TiGeSi2O8 (P3)

This crystal was derived from SnGeSi2O8 (P3; itself made from SiO2 by substitution) by replacing Sn by Ti.

r2SCAN: meta-GGA DFT (VASP), gave the structure
PBEsol: plane-wave DFT (VASP), relaxed for itself
PET-OMAD-S: machine-learned potential, relaxed for itself

Computing times, on virtual CPUs of a shared Intel Xeon server
Method | k-points | One run
r2SCAN (VASP) | 7×7×3 | 4.4 min on 2 CPUs
PBEsol (VASP) | 7×7×3 | 4.4 min on 1 CPU
r2SCAN+rVV10 (VASP) | 7×7×3 | 7.9 min on 2 CPUs
PET-OMAD-S | n/a | under 1 s on 1 CPU
One run is the wall time to compute the 12-atom cell from scratch, at fixed geometry with those k-points, plus any analysis of its bands, orbitals and charges, which differs between methods.

Band gap (eV): r2SCAN gives 4.82, PBEsol gives 4.33
Formation energy (eV/atom): r2SCAN gives −2.743, PBEsol gives −2.601
Volume per atom (Å³): r2SCAN gives 17.70, PBEsol gives 17.89, PET-OMAD-S gives 17.92
Harmonic-mean electron mass (m_e): r2SCAN gives 3.589, PBEsol gives 3.109

In r2SCAN the gap is indirect; the valence edge is mainly O p; the conduction edge is mainly Ti d.

At 0 K, PET-OMAD-S finds it unstable, with imaginary vibration at the zone centre (down to 38i cm⁻¹).

The crystal is trigonal (P3). Its primitive cell in extended XYZ format, in Å:
12
Lattice="5.2058 0 0 -2.6029 4.5084 0 0 0 9.0494" pbc="T T T"
O 1.504 0.28 0.019
O 3.557 0.32 4.456
O 3.15 2.92 4.456
O 4.211 1.163 0.019
O 1.102 1.268 4.456
O 0 0 6.915
O 2.603 1.503 2.289
O 2.093 3.066 0.019
Si 0 0 8.53
Si 2.603 1.503 3.889
Ge 2.603 1.503 0.569
Ti 0 0 5.106

Ti has 4 O at 1.80 to 1.81 Å; Si has 4 O at 1.60 to 1.62 Å; Ge has 4 O at 1.72 to 1.73 Å.